Zr7TaSi8 (Cm)

This crystal was built from HfSi (Pnma) by replacing 87.5% of the Hf by Zr in an ordered pattern, then replacing Hf by Ta.

We optimised the atoms and lattice with plane-wave r2SCAN in VASP, keeping the symmetry. For comparison we relaxed it with the machine-learned potential PET-OMAD-S.

Computing times, on virtual CPUs of a shared Intel Xeon server
Method | k-points | One run
r2SCAN (VASP) | 5×5×4 | 2.5 min on 8 CPUs
TM (VASP) | 5×5×4 | 9.4 min on 6 CPUs
PET-OMAD-S | n/a | under 1 s on 1 CPU
One run is the wall time to compute the 16-atom cell from scratch, at fixed geometry with those k-points, plus any analysis of its bands, orbitals and charges, which differs between methods.

The density of states is a broadened average over interpolated bands, and can be 20% or more from the value at the Fermi level itself.

Property | r2SCAN | PET-OMAD-S
Formation energy (eV/atom) | −0.910 | −0.965
Volume per atom (Å³) | 17.28 | 16.95
Bulk modulus (GPa) | n/a | 142
Density of states within 0.4 eV of E_F (states/eV per atom) | 0.32 | n/a

It has no band gap in r2SCAN, and the states at the Fermi level are mainly Zr d.

At 0 K, PET-OMAD-S finds no imaginary vibration at the zone centre.

data_Zr7TaSi8
_symmetry_space_group_name_H-M 'Cm'
_symmetry_Int_Tables_number 8
_cell_length_a 10.546
_cell_length_b 7.571
_cell_length_c 6.927
_cell_angle_alpha 90
_cell_angle_beta 90.31
_cell_angle_gamma 90
loop_
_atom_site_label
_atom_site_fract_x
_atom_site_fract_y
_atom_site_fract_z
Si1 0.193 0 0.0398
Si2 0.6926 0 0.0418
Si3 0.0565 0.247 0.9531
Si4 0.4442 0.252 0.4609
Si5 0.3036 0 0.5459
Si6 0.809 0 0.5435
Zr1 0.9378 0 0.1756
Zr2 0.4381 0 0.1763
Zr3 0.3121 0.2506 0.823
Zr4 0.1875 0.249 0.3256
Ta1 0.0623 0 0.6759
Zr5 0.563 0 0.6759